Relaxed structures: Ti3RuCd2

In Ti3RuCd2, every Ti atom was replaced by Zr, Hf or Ta. Each began in the structure of Ti3RuCd2, and the atoms and the lattice relaxed within its symmetry.

Ti3RuCd2 (P4/mmm), spin-polarized, relaxed in LDA (VASP):
{"group": "P4/mmm", "cell": {"a": 3.04, "c": 10.547}, "sites": [["Cd", "2h", 0.5, 0.5, 0.1781], ["Ru", "1d", 0.5, 0.5, 0.5], ["Ti", "1a", 0, 0, 0], ["Ti", "2g", 0, 0, 0.3615]]}

Ti3RuCd2 (P4/mmm), spin-polarized, relaxed in r2SCAN+D3(BJ) (our DFT code):
{"group": "P4/mmm", "cell": {"a": 3.059, "c": 10.854}, "sites": [["Cd", "2h", 0.5, 0.5, 0.1798], ["Ru", "1d", 0.5, 0.5, 0.5], ["Ti", "1a", 0, 0, 0], ["Ti", "2g", 0, 0, 0.3626]]}

Ti3RuCd2 (P4/mmm), spin-polarized, relaxed in vdW-DF (SIESTA):
{"group": "P4/mmm", "cell": {"a": 3.118, "c": 11.197}, "sites": [["Cd", "2h", 0.5, 0.5, 0.18], ["Ru", "1d", 0.5, 0.5, 0.5], ["Ti", "1a", 0, 0, 0], ["Ti", "2g", 0, 0, 0.3644]]}

Zr3RuCd2 (P4/mmm), relaxed in PBEsol (our DFT code):
{"group": "P4/mmm", "cell": {"a": 3.206, "c": 11.453}, "sites": [["Cd", "2h", 0.5, 0.5, 0.1756], ["Ru", "1d", 0.5, 0.5, 0.5], ["Zr", "1a", 0, 0, 0], ["Zr", "2g", 0, 0, 0.3591]]}

Zr3RuCd2 (P4/mmm), relaxed in LDA (VASP):
{"group": "P4/mmm", "cell": {"a": 3.185, "c": 11.331}, "sites": [["Cd", "2h", 0.5, 0.5, 0.1754], ["Ru", "1d", 0.5, 0.5, 0.5], ["Zr", "1a", 0, 0, 0], ["Zr", "2g", 0, 0, 0.3585]]}

Zr3RuCd2 (P4/mmm), relaxed in r2SCAN+D3(BJ) (our DFT code):
{"group": "P4/mmm", "cell": {"a": 3.252, "c": 11.252}, "sites": [["Cd", "2h", 0.5, 0.5, 0.1752], ["Ru", "1d", 0.5, 0.5, 0.5], ["Zr", "1a", 0, 0, 0], ["Zr", "2g", 0, 0, 0.357]]}

Zr3RuCd2 (P4/mmm), relaxed in r2SCAN-L (VASP):
{"group": "P4/mmm", "cell": {"a": 3.258, "c": 11.518}, "sites": [["Cd", "2h", 0.5, 0.5, 0.1757], ["Ru", "1d", 0.5, 0.5, 0.5], ["Zr", "1a", 0, 0, 0], ["Zr", "2g", 0, 0, 0.3588]]}

Zr3RuCd2 (P4/mmm), relaxed in vdW-DF (SIESTA):
{"group": "P4/mmm", "cell": {"a": 3.273, "c": 11.817}, "sites": [["Cd", "2h", 0.5, 0.5, 0.1764], ["Ru", "1d", 0.5, 0.5, 0.5], ["Zr", "1a", 0, 0, 0], ["Zr", "2g", 0, 0, 0.3603]]}

Hf3RuCd2 (P4/mmm), relaxed in PBEsol (our DFT code):
{"group": "P4/mmm", "cell": {"a": 3.175, "c": 11.414}, "sites": [["Cd", "2h", 0.5, 0.5, 0.1756], ["Hf", "1a", 0, 0, 0], ["Hf", "2g", 0, 0, 0.3588], ["Ru", "1d", 0.5, 0.5, 0.5]]}

Hf3RuCd2 (P4/mmm), relaxed in LDA (VASP):
{"group": "P4/mmm", "cell": {"a": 3.143, "c": 11.298}, "sites": [["Cd", "2h", 0.5, 0.5, 0.1754], ["Hf", "1a", 0, 0, 0], ["Hf", "2g", 0, 0, 0.3587], ["Ru", "1d", 0.5, 0.5, 0.5]]}

Hf3RuCd2 (P4/mmm), relaxed in r2SCAN+D3(BJ) (our DFT code):
{"group": "P4/mmm", "cell": {"a": 3.2, "c": 11.315}, "sites": [["Cd", "2h", 0.5, 0.5, 0.1752], ["Hf", "1a", 0, 0, 0], ["Hf", "2g", 0, 0, 0.3576], ["Ru", "1d", 0.5, 0.5, 0.5]]}

Hf3RuCd2 (P4/mmm), relaxed in r2SCAN-L (VASP):
{"group": "P4/mmm", "cell": {"a": 3.209, "c": 11.492}, "sites": [["Cd", "2h", 0.5, 0.5, 0.1758], ["Hf", "1a", 0, 0, 0], ["Hf", "2g", 0, 0, 0.359], ["Ru", "1d", 0.5, 0.5, 0.5]]}

Hf3RuCd2 (P4/mmm), relaxed in vdW-DF (SIESTA):
{"group": "P4/mmm", "cell": {"a": 3.238, "c": 11.752}, "sites": [["Cd", "2h", 0.5, 0.5, 0.1765], ["Hf", "1a", 0, 0, 0], ["Hf", "2g", 0, 0, 0.3603], ["Ru", "1d", 0.5, 0.5, 0.5]]}

Ta3RuCd2 (P4/mmm), relaxed in PBEsol (our DFT code):
{"group": "P4/mmm", "cell": {"a": 2.89, "c": 12.563}, "sites": [["Cd", "2h", 0.5, 0.5, 0.1766], ["Ru", "1d", 0.5, 0.5, 0.5], ["Ta", "1a", 0, 0, 0], ["Ta", "2g", 0, 0, 0.3604]]}

Ta3RuCd2 (P4/mmm), relaxed in LDA (VASP):
{"group": "P4/mmm", "cell": {"a": 2.867, "c": 12.5}, "sites": [["Cd", "2h", 0.5, 0.5, 0.1762], ["Ru", "1d", 0.5, 0.5, 0.5], ["Ta", "1a", 0, 0, 0], ["Ta", "2g", 0, 0, 0.3597]]}

Ta3RuCd2 (P4/mmm), relaxed in r2SCAN+D3(BJ) (our DFT code):
{"group": "P4/mmm", "cell": {"a": 2.896, "c": 12.58}, "sites": [["Cd", "2h", 0.5, 0.5, 0.1771], ["Ru", "1d", 0.5, 0.5, 0.5], ["Ta", "1a", 0, 0, 0], ["Ta", "2g", 0, 0, 0.3605]]}

Ta3RuCd2 (P4/mmm), relaxed in r2SCAN-L (VASP):
{"group": "P4/mmm", "cell": {"a": 2.919, "c": 12.763}, "sites": [["Cd", "2h", 0.5, 0.5, 0.1773], ["Ru", "1d", 0.5, 0.5, 0.5], ["Ta", "1a", 0, 0, 0], ["Ta", "2g", 0, 0, 0.3612]]}

Ta3RuCd2 (P4/mmm), relaxed in vdW-DF (SIESTA):
{"group": "P4/mmm", "cell": {"a": 2.936, "c": 13.016}, "sites": [["Cd", "2h", 0.5, 0.5, 0.1776], ["Ru", "1d", 0.5, 0.5, 0.5], ["Ta", "1a", 0, 0, 0], ["Ta", "2g", 0, 0, 0.3617]]}

Zr3RuCd2 (P4/mmm), held on the lattice of Ti3RuCd2, relaxed in r2SCAN (our DFT code):
{"group": "P4/mmm", "cell": {"a": 3.072, "c": 10.992}, "sites": [["Cd", "2h", 0.5, 0.5, 0.1745], ["Ru", "1d", 0.5, 0.5, 0.5], ["Zr", "1a", 0, 0, 0], ["Zr", "2g", 0, 0, 0.3545]]}

Zr3RuCd2 (P4/mmm), held on the lattice of Ti3RuCd2, relaxed in PBEsol (our DFT code):
{"group": "P4/mmm", "cell": {"a": 3.052, "c": 10.796}, "sites": [["Cd", "2h", 0.5, 0.5, 0.1744], ["Ru", "1d", 0.5, 0.5, 0.5], ["Zr", "1a", 0, 0, 0], ["Zr", "2g", 0, 0, 0.354]]}

Zr3RuCd2 (P4/mmm), held on the lattice of Ti3RuCd2, relaxed in LDA (VASP):
{"group": "P4/mmm", "cell": {"a": 3.04, "c": 10.547}, "sites": [["Cd", "2h", 0.5, 0.5, 0.1742], ["Ru", "1d", 0.5, 0.5, 0.5], ["Zr", "1a", 0, 0, 0], ["Zr", "2g", 0, 0, 0.3531]]}

Zr3RuCd2 (P4/mmm), held on the lattice of Ti3RuCd2, relaxed in r2SCAN+D3(BJ) (our DFT code):
{"group": "P4/mmm", "cell": {"a": 3.059, "c": 10.855}, "sites": [["Cd", "2h", 0.5, 0.5, 0.1743], ["Ru", "1d", 0.5, 0.5, 0.5], ["Zr", "1a", 0, 0, 0], ["Zr", "2g", 0, 0, 0.3537]]}

Zr3RuCd2 (P4/mmm), held on the lattice of Ti3RuCd2, relaxed in r2SCAN-L (VASP):
{"group": "P4/mmm", "cell": {"a": 3.123, "c": 10.745}, "sites": [["Cd", "2h", 0.5, 0.5, 0.1743], ["Ru", "1d", 0.5, 0.5, 0.5], ["Zr", "1a", 0, 0, 0], ["Zr", "2g", 0, 0, 0.3531]]}

Zr3RuCd2 (P4/mmm), held on the lattice of Ti3RuCd2, relaxed in vdW-DF (SIESTA):
{"group": "P4/mmm", "cell": {"a": 3.123, "c": 11.164}, "sites": [["Cd", "2h", 0.5, 0.5, 0.1747], ["Ru", "1d", 0.5, 0.5, 0.5], ["Zr", "1a", 0, 0, 0], ["Zr", "2g", 0, 0, 0.3546]]}
